Relaxed structures: CdSe

In CdSe, one Cd atom in 16 was replaced by Li, Sb or Au. All runs used one cell of 32 atoms, in which the atoms and the lattice relaxed.

Li substituting for Cd in CdSe (Fm-3m), 1 in 16, relaxed in r2SCAN (VASP):
{"group": "Im-3m", "cell": {"a": 11.364}, "sites": [["Cd", "6b", 0, 0, 0.5], ["Cd", "24h", 0, 0.2487, 0.2487], ["Li", "2a", 0, 0, 0], ["Se", "8c", 0.25, 0.25, 0.25], ["Se", "12d", 0, 0.25, 0.5], ["Se", "12e", 0, 0, 0.2528]]}

Li substituting for Cd in CdSe (Fm-3m), 1 in 16, relaxed in PBEsol (VASP):
{"group": "Im-3m", "cell": {"a": 11.251}, "sites": [["Cd", "6b", 0, 0, 0.5], ["Cd", "24h", 0, 0.2489, 0.2489], ["Li", "2a", 0, 0, 0], ["Se", "8c", 0.25, 0.25, 0.25], ["Se", "12d", 0, 0.25, 0.5], ["Se", "12e", 0, 0, 0.253]]}

Sb substituting for Cd in CdSe (Fm-3m), 1 in 16, relaxed in r2SCAN (VASP):
{"group": "Im-3m", "cell": {"a": 11.426}, "sites": [["Cd", "6b", 0, 0, 0.5], ["Cd", "24h", 0, 0.2515, 0.2515], ["Sb", "2a", 0, 0, 0], ["Se", "8c", 0.25, 0.25, 0.25], ["Se", "12d", 0, 0.25, 0.5], ["Se", "12e", 0, 0, 0.2495]]}

Sb substituting for Cd in CdSe (Fm-3m), 1 in 16, relaxed in PBEsol (VASP):
{"group": "Im-3m", "cell": {"a": 11.313}, "sites": [["Cd", "6b", 0, 0, 0.5], ["Cd", "24h", 0, 0.2513, 0.2513], ["Sb", "2a", 0, 0, 0], ["Se", "8c", 0.25, 0.25, 0.25], ["Se", "12d", 0, 0.25, 0.5], ["Se", "12e", 0, 0, 0.2501]]}

Au substituting for Cd in CdSe (Fm-3m), 1 in 16, relaxed in PBEsol (VASP):
32
Lattice="-5.6276 5.6276 5.6924 -5.6274 5.6274 -5.692 -5.6277 -5.6275 5.6922" pbc="T T T"
Cd -5.633 2.821 -2.848
Se -2.821 2.813 -2.846
Se -5.633 5.625 -2.576
Se -5.635 2.644 -0.001
Cd -8.438 2.821 -0.002
Cd -2.829 2.821 -0.002
Se -8.614 5.627 0
Cd -5.633 5.625 -0.003
Cd -8.438 8.43 -0.002
Se -5.632 5.624 2.57
Cd -8.456 -0.002 2.844
Se -5.634 -0.001 2.844
Cd -2.811 -0.002 2.844
Cd -11.261 2.803 2.844
Se -8.45 2.811 2.844
Cd -5.634 2.821 2.844
Se -2.818 2.81 2.842
Se -11.262 5.626 2.844
Cd -8.438 5.626 2.844
Se -5.633 -3.099 5.688
Se -8.28 0 5.691
Cd -5.633 -0.002 5.69
Cd -8.456 2.803 5.69
Se -11.262 2.979 5.693
Se -5.633 3.096 5.689
Se -14.359 5.625 5.689
Cd -11.261 5.625 5.69
Se -8.163 5.625 5.688
Au -5.633 5.625 5.689
Cd -8.456 -0.002 8.536
Cd -11.261 2.803 8.536
Se -8.447 2.814 8.536
